Tetragonal Ag3TiAl4 from first principles

Ag3TiAl4 was built from Ir3CoAl4 (P4/mmm) by replacing Ir by Ag, then replacing Co by Ti.

How was it computed?
The geometry is from r2SCAN (our DFT code, 500 eV cutoff) under symmetry constraints. Values from the hybrid HSE06 (our DFT code) and the machine-learned potential MACE-MPA-0 follow a separate relaxation.

Computing times, on virtual CPUs of a shared AMD EPYC server
Method | k-points | One run
r2SCAN (our DFT code) | 12×12×3 | 45 s on 1 CPU
r2SCAN+rVV10 (our DFT code) | 12×12×3 | 83 s on 1 CPU
TM (VASP) | 12×12×3 | not given
HSE06 (our DFT code) | 10×10×3 | 41 s on 6 CPUs
MACE-MPA-0 | n/a | under 1 s on 1 CPU
PBEsol+DMFT (w2dynamics) | 12×12×2 | not given
One run is the wall time to compute the 8-atom cell from scratch, at fixed geometry with those k-points, plus any analysis of its bands, orbitals and charges, which differs between methods. DMFT's k-points and times are for primitive cells, which can have fewer atoms, and one run covers its bands and all the iterations of its loop.

HSE06 tends to make a metal's bands too wide and its moments too large, so a GGA is often nearer to measurement. The density of states is a broadened average over interpolated bands, and can be 20% or more from the value at the Fermi level itself.

Where are the atoms?
The crystal is tetragonal (P4/mmm). Its primitive cell in JSON:
{"lattice_angstrom": [[2.8792, 0.0, 0.0], [0.0, 2.8792, 0.0], [0.0, 0.0, 15.682]], "species": ["Al", "Al", "Al", "Al", "Ti", "Ag", "Ag", "Ag"], "fractional": [[0.5, 0.5, 0.1229], [0.5, 0.5, 0.8771], [0.5, 0.5, 0.3743], [0.5, 0.5, 0.6257], [0.0, 0.0, 0.0], [0.0, 0.0, 0.5], [0.0, 0.0, 0.2488], [0.0, 0.0, 0.7512]]}

What is known of its stability?
At 0 K, r2SCAN finds no imaginary vibration at the zone centre, though MACE-MPA-0 finds a vibration that is very soft or unstable.

What does the calculation predict?
Property | Method and value
Formation energy (eV/atom) | r2SCAN gives −0.118, HSE06 gives −0.134, MACE-MPA-0 gives −0.142
Volume per atom (Å³) | r2SCAN gives 16.25, HSE06 gives 16.48, MACE-MPA-0 gives 16.40
Bulk modulus (GPa) | MACE-MPA-0 gives 92
Density of states at E_F (states/eV per atom) | r2SCAN gives 0.40, HSE06 gives 0.29

It has no band gap in r2SCAN, and the states at the Fermi level are mainly Ti d and Al p. It has none in HSE06 either. OFR2 in the program VASP has no result, as it failed a test of convergence. The force field EAM has no result, as it relaxes the parent to another structure. Dynamical mean-field theory (PBEsol+DMFT in w2dynamics; U = 3.7 eV and J = 0.57 eV on Ti d) describes the paramagnet at 600 K. Such results depend on U and J. The paramagnet is a Fermi liquid. It has a mass enhancement of 1.1 and no large unscreened d moment.